Computed properties of B4PAs2Sb (Cm)

The starting structure is that of BAs (F-43m), with 1/4 of the As replaced by P and 1/4 of the As replaced by Sb in one ordered arrangement.

How was it computed?
We optimised the atoms and lattice with plane-wave r2SCAN in our DFT code, keeping the symmetry. We then ran the hybrid HSE06 (VASP) on the result. For comparison we relaxed it with PBEsol (our DFT code).

Computing times, on virtual CPUs of a shared Intel Xeon server
Method | k-points | One run
r2SCAN (our DFT code) | 8×8×5 | 2 min on 1 CPU
r2SCAN (GPAW) | 8×8×5 | not given
PBEsol (our DFT code) | 8×8×5 | 79 s on 1 CPU
TPSS (VASP) | 8×8×5 | not given
HSE06 (VASP) | 5×5×3 | not given
HISS+SOC (our DFT code) | 5×5×3 | 5 min on 4 CPUs
One run is the wall time to compute the 8-atom cell from scratch, at fixed geometry with those k-points, plus any analysis of its bands, orbitals and charges, which differs between methods.

Spin-orbit coupling is left out of the properties listed below, though the crystal holds Sb. The formation energy's elemental references include orthorhombic P.

Where are the atoms?
The crystal is monoclinic (Cm). Its primitive cell in POSCAR format:
B4PAs2Sb
1.0
5.6608 -1.7084 0.0037
5.6608 1.7084 0.0037
-1.0254 0 5.8531
B P As Sb
4 1 2 1
Direct
0.6823 0.6823 0.5319
0.1897 0.1897 0.0893
0.9276 0.9276 0.3106
0.4505 0.4505 0.8164
0.749 0.749 0.2524
0.0035 0.0035 0.0089
0.4973 0.4973 0.4921
0.2501 0.2501 0.7483

What does the calculation predict?
Property | Method and value
Band gap (eV) | r2SCAN gives 0.93, HSE06 gives 1.42, PBEsol gives 0.68
Formation energy (eV/atom) | r2SCAN gives −0.038, PBEsol gives 0.013
Volume per atom (Å³) | r2SCAN gives 14.15, PBEsol gives 13.98
Bulk modulus (GPa) | PBEsol gives 136

In r2SCAN the gap is indirect.

What is known of its stability?
At 0 K, PBEsol finds no imaginary vibration at the zone centre.